Relaxed structures: GeSb2Te4

In GeSb2Te4, every Sb atom was replaced by Sc or Bi. Each began in the structure of GeSb2Te4, and the atoms and the lattice relaxed within its symmetry.

GeSb2Te4 (I-4m2), unstable to distortion according to a learned potential, relaxed in GAM (VASP):
{"group": "I-4m2", "cell": {"a": 6.256, "c": 12.51}, "sites": [["Ge", "2a", 0, 0, 0], ["Sb", "2b", 0, 0, 0.5], ["Sb", "2d", 0, 0.5, 0.75], ["Te", "4e", 0, 0, 0.2501], ["Te", "4f", 0, 0.5, 0.5041]]}

GeSc2Te4 (I-4m2), relaxed in GAM (VASP):
{"group": "I-4m2", "cell": {"a": 6.057, "c": 12.013}, "sites": [["Ge", "2a", 0, 0, 0], ["Sc", "2b", 0, 0, 0.5], ["Sc", "2d", 0, 0.5, 0.75], ["Te", "4e", 0, 0, 0.2581], ["Te", "4f", 0, 0.5, 0.5066]]}

GeSc2Te4 (I-4m2), relaxed in optB88-vdW (CP2K):
{"group": "I-4m2", "cell": {"a": 5.94, "c": 11.786}, "sites": [["Ge", "2a", 0, 0, 0], ["Sc", "2b", 0, 0, 0.5], ["Sc", "2d", 0, 0.5, 0.75], ["Te", "4e", 0, 0, 0.2568], ["Te", "4f", 0, 0.5, 0.502]]}

GeBi2Te4 (I-4m2), unstable to distortion according to a learned potential, relaxed in rev-vdW-DF2 (VASP):
{"group": "I-4m2", "cell": {"a": 6.206, "c": 12.178}, "sites": [["Bi", "2b", 0, 0, 0.5], ["Bi", "2d", 0, 0.5, 0.75], ["Ge", "2a", 0, 0, 0], ["Te", "4e", 0, 0, 0.243], ["Te", "4f", 0, 0.5, 0.0096]]}

GeBi2Te4 (I-4m2), unstable to distortion according to a learned potential, relaxed in GAM (VASP):
{"group": "I-4m2", "cell": {"a": 6.414, "c": 12.689}, "sites": [["Bi", "2b", 0, 0, 0.5], ["Bi", "2d", 0, 0.5, 0.75], ["Ge", "2a", 0, 0, 0], ["Te", "4e", 0, 0, 0.2456], ["Te", "4f", 0, 0.5, 0.0001]]}

GeBi2Te4 (I-4m2), unstable to distortion according to a learned potential, relaxed in optB88-vdW (CP2K):
{"group": "I-4m2", "cell": {"a": 6.316, "c": 12.386}, "sites": [["Bi", "2b", 0, 0, 0.5], ["Bi", "2d", 0, 0.5, 0.75], ["Ge", "2a", 0, 0, 0], ["Te", "4e", 0, 0, 0.2435], ["Te", "4f", 0, 0.5, 0.0079]]}
